Relaxed structures: GaAl2BN4

In GaAl2BN4, every B atom was replaced by P, As or In. Each began in the structure of GaAl2BN4, and the atoms and the lattice relaxed within its symmetry.

GaAl2InN4 (I-42m), relaxed in PBEsol (VASP):
{"group": "I-42m", "cell": {"a": 4.568, "c": 9.046}, "sites": [["Al", "4d", 0, 0.5, 0.25], ["Ga", "2b", 0, 0, 0.5], ["In", "2a", 0, 0, 0], ["N", "8i", 0.2322, 0.2322, 0.6376]]}

GaAl2PN4 (I-42m), held on the lattice of GaAl2BN4, relaxed in PBEsol (VASP):
{"group": "I-42m", "cell": {"a": 4.242, "c": 8.319}, "sites": [["Al", "4d", 0, 0.5, 0.25], ["Ga", "2b", 0, 0, 0.5], ["N", "8i", 0.2192, 0.2192, 0.1195], ["P", "2a", 0, 0, 0]]}
